Computed properties of SnCl3F3Si (C2/m)

This crystal was built from CCl3F3Si (C2/m) by replacing C by Sn.

Method
The geometry is from r2SCAN+D3(BJ) (our DFT code, 500 eV cutoff) under symmetry constraints. Single-point runs followed with the hybrid DD-r2SCANH (our DFT code). Values from rVV10 (our DFT code) follow a separate relaxation.

Computing times, on virtual CPUs of a shared AMD EPYC server
Method | k-points | One run
r2SCAN+D3(BJ) (our DFT code) | 4×4×4 | 87 s on 1 CPU
r2SCAN+D3(BJ) (VASP) | 4×4×4 | not given
rVV10 (our DFT code) | 4×4×4 | 74 s on 1 CPU
r2SCAN+rVV10 (our DFT code) | 4×4×4 | 52 s on 1 CPU
OFR2 (VASP) | 4×4×4 | not given
DD-r2SCANH (our DFT code) | 2×2×2 | 49 s on 2 CPUs
One run is the wall time to compute the 16-atom cell from scratch, at fixed geometry with those k-points, plus any analysis of its bands, orbitals and charges, which differs between methods. One run of DD-r2SCANH (our DFT code) leaves out the run for its permittivity.

An atom moved by 1.1 Å as the cell relaxed, so its bonds may not be those that it was built with. A machine-learned potential finds that this structure, once disturbed, distorts and gains at least 72 meV per atom. DD-r2SCANH is a dielectric-dependent global hybrid on r2SCAN, whose share of exact exchange is 1/ε∞. By the cell's electronic permittivity in r2SCAN, 1/ε∞ is 39.5%.

Properties
Method | Band gap (eV) | Formation energy (eV/atom) | Volume per atom (Å³) | Harmonic-mean electron mass (m_e)
r2SCAN+D3(BJ) | 3.68 | −1.804 | 23.50 | 0.943
DD-r2SCANH | 6.56 | n/a | n/a | n/a
rVV10 | 2.77 | −1.705 | 23.20 | 0.871

In r2SCAN+D3(BJ) the gap is indirect; the valence edge is mainly Cl p and F p. Local-orbital LDA in the program CP2K disagrees on the volume per atom, giving 21.44 Å³. The hybrid HSE06+D3 in the program VASP has no result, as it relaxes the crystal to another structure.

Stability
At 0 K, rVV10 finds a vibration that is very soft or unstable.

Structure
data_SnCl3F3Si
_symmetry_space_group_name_H-M 'C2/m'
_symmetry_Int_Tables_number 12
_cell_length_a 12.714
_cell_length_b 9.872
_cell_length_c 6.126
_cell_angle_alpha 90
_cell_angle_beta 102.02
_cell_angle_gamma 90
loop_
_atom_site_label
_atom_site_fract_x
_atom_site_fract_y
_atom_site_fract_z
Sn1 0.612 0 0.2188
F1 0.0859 0.3341 0.3615
F2 0.439 0 0.1251
Si1 0.1804 0 0.7265
Cl1 0.1366 0 0.3899
Cl2 0.373 0.332 0.1441